Monoclinic Pt6CdAg3 from first principles

This crystal was modelled from Pt3Ag2 (R-3m) by replacing 25% of the Ag by Cd in an ordered pattern.

Method
PBEsol: plane-wave DFT, gave the structure
HSE06: hybrid DFT, relaxed for itself
PET-MAD-S 1.6: machine-learned potential, relaxed for itself

Computing times, on virtual CPUs of a shared AMD EPYC server
Method | k-points | One run
PBEsol | 11×7×3 | 2.1 min on 1 CPU
r2SCAN | 11×7×3 | 1.7 min on 1 CPU
HSE06 | 10×7×3 | 1.7 min on 8 CPUs
PET-MAD-S 1.6 | n/a | under 1 s on 1 CPU
One run is the wall time to compute the 10-atom cell from scratch, at fixed geometry with those k-points, plus any analysis of its bands, orbitals and charges, which differs between methods.

HSE06 tends to make a metal's bands too wide and its moments too large, so a GGA is often nearer to measurement. The density of states is a broadened average over interpolated bands, and can be 20% or more from the value at the Fermi level itself.

Properties
Formation energy (eV/atom): PBEsol gives −0.075, HSE06 gives −0.117, PET-MAD-S 1.6 gives −0.088
Volume per atom (Å³): PBEsol gives 15.65, HSE06 gives 15.99, PET-MAD-S 1.6 gives 16.11
Bulk modulus (GPa): PBEsol gives 210, PET-MAD-S 1.6 gives 167
Density of states within 0.4 eV of E_F (states/eV per atom): PBEsol gives 0.71, HSE06 gives 0.45
Shear modulus (GPa): PBEsol gives 65, PET-MAD-S 1.6 gives 51
Debye temperature from elasticity (K): PBEsol gives 262, PET-MAD-S 1.6 gives 233

It has no band gap in PBEsol, and the states at the Fermi level are mainly Pt d. It has none in HSE06 either.

Stability
At 0 K, PBEsol finds no imaginary vibration at the zone centre. Its PBEsol energy of mixing from Pt3Ag2 and Pt3Cd2 in the R-3m structure is −22 meV/atom.

Structure
The crystal is monoclinic (Pm). Its primitive cell in POSCAR format:
Pt6CdAg3
1.0
1.3953 2.4168 0
4.1615 -2.4027 0.0065
1.3736 -0.793 -11.6678
Cd Ag Pt
1 3 6
Direct
0 0.4004 0.7986
0.5 0.9003 0.7988
0 0.5991 0.2014
0.5 0.0994 0.2011
0 0.998 0.0003
0.5 0.4989 0.9996
0.5 0.6998 0.4009
0 0.1998 0.4007
0.5 0.3017 0.5997
0 0.8026 0.5988